Relaxed structures: LiNbS2

Hydrostatic pressure was applied to LiNbS2. The atoms and the lattice relaxed at each pressure.

LiNbS2 (P63/mmc), relaxed in PBEsol (VASP):
{"group": "P6_3/mmc", "cell": {"a": 3.329, "c": 12.796}, "sites": [["Li", "2a", 0, 0, 0], ["Nb", "2b", 0, 0, 0.25], ["S", "4f", "1/3", "2/3", 0.1278]]}

LiNbS2 (P63/mmc), relaxed in LDA (GPAW):
{"group": "P6_3/mmc", "cell": {"a": 3.304, "c": 12.673}, "sites": [["Li", "2a", 0, 0, 0], ["Nb", "2b", 0, 0, 0.25], ["S", "4f", "1/3", "2/3", 0.1275]]}

LiNbS2 (P63/mmc), at 3 GPa, relaxed in PBEsol (VASP):
{"group": "P6_3/mmc", "cell": {"a": 3.301, "c": 12.6}, "sites": [["Li", "2a", 0, 0, 0], ["Nb", "2b", 0, 0, 0.25], ["S", "4f", "1/3", "2/3", 0.1259]]}

LiNbS2 (P63/mmc), at 6 GPa, relaxed in PBEsol (VASP):
{"group": "P6_3/mmc", "cell": {"a": 3.276, "c": 12.434}, "sites": [["Li", "2a", 0, 0, 0], ["Nb", "2b", 0, 0, 0.25], ["S", "4f", "1/3", "2/3", 0.1242]]}

LiNbS2 (P63/mmc), at 12 GPa, relaxed in PBEsol (VASP):
{"group": "P6_3/mmc", "cell": {"a": 3.234, "c": 12.166}, "sites": [["Li", "2a", 0, 0, 0], ["Nb", "2b", 0, 0, 0.25], ["S", "4f", "1/3", "2/3", 0.1215]]}

LiNbS2 (P63/mmc), at 12 GPa, relaxed in LDA (GPAW):
{"group": "P6_3/mmc", "cell": {"a": 3.216, "c": 12.085}, "sites": [["Li", "2a", 0, 0, 0], ["Nb", "2b", 0, 0, 0.25], ["S", "4f", "1/3", "2/3", 0.1216]]}
